Relaxed structures: Ga3AlNAs3

In Ga3AlNAs3, every Ga atom was replaced by B or In. Each began in the structure of Ga3AlNAs3, and the atoms and the lattice relaxed within its symmetry.

Ga3AlNAs3 (P3m1), unstable to distortion according to a learned potential, relaxed in r2SCAN (our DFT code):
{"group": "P3m1", "cell": {"a": 3.821, "c": 12.554}, "sites": [["Al", "1a", 0, 0, 0.2406], ["As", "1a", 0, 0, 0.4365], ["As", "1c", "2/3", "1/3", 0.1691], ["As", "1c", "2/3", "1/3", 0.7037], ["Ga", "1a", 0, 0, 0.7796], ["Ga", "1c", "2/3", "1/3", 0.5098], ["Ga", "1c", "2/3", "1/3", 0.9741], ["N", "1a", 0, 0, 0.9346]]}

Ga3AlNAs3 (P3m1), unstable to distortion according to a learned potential, relaxed in PBEsol (our DFT code):
{"group": "P3m1", "cell": {"a": 3.811, "c": 12.572}, "sites": [["Al", "1a", 0, 0, 0.2406], ["As", "1a", 0, 0, 0.4364], ["As", "1c", "2/3", "1/3", 0.1682], ["As", "1c", "2/3", "1/3", 0.7036], ["Ga", "1a", 0, 0, 0.7806], ["Ga", "1c", "2/3", "1/3", 0.5103], ["Ga", "1c", "2/3", "1/3", 0.9731], ["N", "1a", 0, 0, 0.9352]]}

Ga3AlNAs3 (P3m1), unstable to distortion according to a learned potential, relaxed in LDA (VASP):
{"group": "P3m1", "cell": {"a": 3.78, "c": 12.487}, "sites": [["Al", "1a", 0, 0, 0.2407], ["As", "1a", 0, 0, 0.4367], ["As", "1c", "2/3", "1/3", 0.1676], ["As", "1c", "2/3", "1/3", 0.7036], ["Ga", "1a", 0, 0, 0.7805], ["Ga", "1c", "2/3", "1/3", 0.5107], ["Ga", "1c", "2/3", "1/3", 0.9731], ["N", "1a", 0, 0, 0.935]]}

Ga3AlNAs3 (P3m1), unstable to distortion according to a learned potential, relaxed in HSE06 (our DFT code):
{"group": "P3m1", "cell": {"a": 3.825, "c": 12.568}, "sites": [["Al", "1a", 0, 0, 0.2407], ["As", "1a", 0, 0, 0.4363], ["As", "1c", "2/3", "1/3", 0.1689], ["As", "1c", "2/3", "1/3", 0.7039], ["Ga", "1a", 0, 0, 0.7798], ["Ga", "1c", "2/3", "1/3", 0.5097], ["Ga", "1c", "2/3", "1/3", 0.9738], ["N", "1a", 0, 0, 0.9348]]}

B3AlNAs3 (P3m1), unstable to distortion according to a learned potential, relaxed in PBEsol (our DFT code):
{"group": "P3m1", "cell": {"a": 3.279, "c": 11.509}, "sites": [["Al", "1a", 0, 0, 0.2545], ["As", "1a", 0, 0, 0.4682], ["As", "1c", "2/3", "1/3", 0.1343], ["As", "1c", "2/3", "1/3", 0.7105], ["B", "1a", 0, 0, 0.7786], ["B", "1c", "2/3", "1/3", 0.5304], ["B", "1c", "2/3", "1/3", 0.9561], ["N", "1a", 0, 0, 0.9154]]}

B3AlNAs3 (P3m1), unstable to distortion according to a learned potential, relaxed in LDA (VASP):
{"group": "P3m1", "cell": {"a": 3.26, "c": 11.465}, "sites": [["Al", "1a", 0, 0, 0.2547], ["As", "1a", 0, 0, 0.468], ["As", "1c", "2/3", "1/3", 0.1342], ["As", "1c", "2/3", "1/3", 0.7104], ["B", "1a", 0, 0, 0.7788], ["B", "1c", "2/3", "1/3", 0.5305], ["B", "1c", "2/3", "1/3", 0.9562], ["N", "1a", 0, 0, 0.9153]]}

B3AlNAs3 (P3m1), unstable to distortion according to a learned potential, relaxed in HSE06 (our DFT code):
{"group": "P3m1", "cell": {"a": 3.326, "c": 11.366}, "sites": [["Al", "1a", 0, 0, 0.2495], ["As", "1a", 0, 0, 0.4659], ["As", "1c", "2/3", "1/3", 0.1389], ["As", "1c", "2/3", "1/3", 0.7104], ["B", "1a", 0, 0, 0.7785], ["B", "1c", "2/3", "1/3", 0.5277], ["B", "1c", "2/3", "1/3", 0.9601], ["N", "1a", 0, 0, 0.9169]]}

In3AlNAs3 (P3m1), relaxed in r2SCAN (our DFT code):
{"group": "P3m1", "cell": {"a": 4.041, "c": 13.34}, "sites": [["Al", "1a", 0, 0, 0.2389], ["As", "1a", 0, 0, 0.4233], ["As", "1c", "2/3", "1/3", 0.1804], ["As", "1c", "2/3", "1/3", 0.699], ["In", "1a", 0, 0, 0.78], ["In", "1c", "2/3", "1/3", 0.5031], ["In", "1c", "2/3", "1/3", 0.9811], ["N", "1a", 0, 0, 0.9421]]}

In3AlNAs3 (P3m1), relaxed in PBEsol (our DFT code):
{"group": "P3m1", "cell": {"a": 4.023, "c": 13.335}, "sites": [["Al", "1a", 0, 0, 0.2386], ["As", "1a", 0, 0, 0.4232], ["As", "1c", "2/3", "1/3", 0.1796], ["As", "1c", "2/3", "1/3", 0.6989], ["In", "1a", 0, 0, 0.7809], ["In", "1c", "2/3", "1/3", 0.5037], ["In", "1c", "2/3", "1/3", 0.9805], ["N", "1a", 0, 0, 0.9426]]}

In3AlNAs3 (P3m1), relaxed in LDA (VASP):
{"group": "P3m1", "cell": {"a": 3.991, "c": 13.241}, "sites": [["Al", "1a", 0, 0, 0.2385], ["As", "1a", 0, 0, 0.4234], ["As", "1c", "2/3", "1/3", 0.1792], ["As", "1c", "2/3", "1/3", 0.6989], ["In", "1a", 0, 0, 0.781], ["In", "1c", "2/3", "1/3", 0.504], ["In", "1c", "2/3", "1/3", 0.9805], ["N", "1a", 0, 0, 0.9425]]}

In3AlNAs3 (P3m1), relaxed in HSE06 (our DFT code):
{"group": "P3m1", "cell": {"a": 4.04, "c": 13.32}, "sites": [["Al", "1a", 0, 0, 0.2391], ["As", "1a", 0, 0, 0.4237], ["As", "1c", "2/3", "1/3", 0.1801], ["As", "1c", "2/3", "1/3", 0.6994], ["In", "1a", 0, 0, 0.7798], ["In", "1c", "2/3", "1/3", 0.5032], ["In", "1c", "2/3", "1/3", 0.9809], ["N", "1a", 0, 0, 0.9418]]}

In3AlNAs3 (P3m1), held on the lattice of Ga3AlNAs3, relaxed in r2SCAN (our DFT code):
{"group": "P3m1", "cell": {"a": 3.821, "c": 12.554}, "sites": [["Al", "1a", 0, 0, 0.2353], ["As", "1a", 0, 0, 0.4196], ["As", "1c", "2/3", "1/3", 0.1796], ["As", "1c", "2/3", "1/3", 0.6982], ["In", "1a", 0, 0, 0.7825], ["In", "1c", "2/3", "1/3", 0.5033], ["In", "1c", "2/3", "1/3", 0.9806], ["N", "1a", 0, 0, 0.949]]}

In3AlNAs3 (P3m1), held on the lattice of Ga3AlNAs3, relaxed in PBEsol (our DFT code):
{"group": "P3m1", "cell": {"a": 3.811, "c": 12.572}, "sites": [["Al", "1a", 0, 0, 0.235], ["As", "1a", 0, 0, 0.4193], ["As", "1c", "2/3", "1/3", 0.1787], ["As", "1c", "2/3", "1/3", 0.6981], ["In", "1a", 0, 0, 0.7835], ["In", "1c", "2/3", "1/3", 0.5038], ["In", "1c", "2/3", "1/3", 0.9801], ["N", "1a", 0, 0, 0.9495]]}

In3AlNAs3 (P3m1), held on the lattice of Ga3AlNAs3, relaxed in LDA (VASP):
{"group": "P3m1", "cell": {"a": 3.78, "c": 12.488}, "sites": [["Al", "1a", 0, 0, 0.2351], ["As", "1a", 0, 0, 0.4194], ["As", "1c", "2/3", "1/3", 0.1783], ["As", "1c", "2/3", "1/3", 0.698], ["In", "1a", 0, 0, 0.7836], ["In", "1c", "2/3", "1/3", 0.5041], ["In", "1c", "2/3", "1/3", 0.9801], ["N", "1a", 0, 0, 0.9494]]}

In3AlNAs3 (P3m1), held on the lattice of Ga3AlNAs3, relaxed in HSE06 (our DFT code):
{"group": "P3m1", "cell": {"a": 3.825, "c": 12.568}, "sites": [["Al", "1a", 0, 0, 0.2358], ["As", "1a", 0, 0, 0.4201], ["As", "1c", "2/3", "1/3", 0.1793], ["As", "1c", "2/3", "1/3", 0.6984], ["In", "1a", 0, 0, 0.7822], ["In", "1c", "2/3", "1/3", 0.5033], ["In", "1c", "2/3", "1/3", 0.9806], ["N", "1a", 0, 0, 0.9482]]}
